Relaxed structures: Nb2MoSe6

Sheets with different numbers of layers were taken from layered Nb2MoSe6, stacked as in the bulk. Each sheet stands free in vacuum, and its atoms and in-plane lattice relaxed.

A sheet of Nb2MoSe6 (C2/m), 1 layer, unstable to distortion according to a learned potential, relaxed in r2SCAN+D3(BJ):
9
Lattice="9.015 -0.0138 0 -0.6504 3.376 0 0 0 16.5892" pbc="T T F"
Se 6.456 2.995 6.524
Se 0.513 1.849 6.555
Se 3.836 0.739 6.828
Mo 0 0 8.295
Nb 6.131 1.181 8.275
Nb 2.234 2.181 8.314
Se 4.528 2.623 9.761
Se 7.852 1.513 10.034
Se 1.908 0.368 10.065

A sheet of Nb2MoSe6 (C2/m), 1 layer, unstable to distortion according to a learned potential, relaxed in rVV10:
9
Lattice="9.1194 -0.0083 0 -0.6559 3.4043 0 0 0 16.5892" pbc="T T F"
Se 0.519 1.865 6.514
Se 6.531 3.024 6.484
Se 3.883 0.748 6.797
Mo 0 0 8.295
Nb 6.209 1.196 8.277
Nb 2.254 2.2 8.312
Se 4.581 2.648 9.792
Se 1.933 0.372 10.105
Se 7.945 1.531 10.075

A sheet of Nb2MoSe6 (C2/m), 2 layers, relaxed in r2SCAN+D3(BJ):
18
Lattice="9.0411 -0.0098 0 -0.6509 3.3781 0 0 0 23.0717" pbc="T T F"
Se 6.462 2.997 6.548
Se 0.498 1.848 6.596
Se 3.838 0.74 6.872
Nb 6.141 1.183 8.305
Nb 2.219 2.179 8.347
Mo 8.358 3.362 8.332
Se 4.527 2.624 9.773
Se 1.884 0.363 10.08
Se 7.857 1.514 10.067
Se 5.788 1.115 13.005
Se 2.719 2.276 12.991
Se 0.077 0.015 13.298
Nb 2.385 0.459 14.725
Mo 4.636 2.645 14.74
Nb 7.504 1.446 14.766
Se 0.766 1.899 16.199
Se 4.106 0.791 16.476
Se 6.532 3.01 16.523

A sheet of Nb2MoSe6 (C2/m), 2 layers, relaxed in rVV10:
18
Lattice="9.1612 -0.0048 0 -0.6576 3.413 0 0 0 23.0717" pbc="T T F"
Se 0.507 1.868 6.52
Se 6.552 3.032 6.476
Se 3.896 0.751 6.808
Nb 6.239 1.202 8.273
Nb 2.246 2.203 8.308
Mo 8.478 3.403 8.297
Se 4.594 2.655 9.765
Se 1.919 0.37 10.083
Se 7.97 1.536 10.073
Se 5.857 1.129 12.999
Se 2.748 2.299 12.989
Se 0.073 0.014 13.307
Nb 2.42 0.466 14.764
Nb 7.589 1.462 14.799
Mo 4.692 2.674 14.775
Se 0.771 1.918 16.264
Se 4.16 0.801 16.552
Se 6.618 3.045 16.596
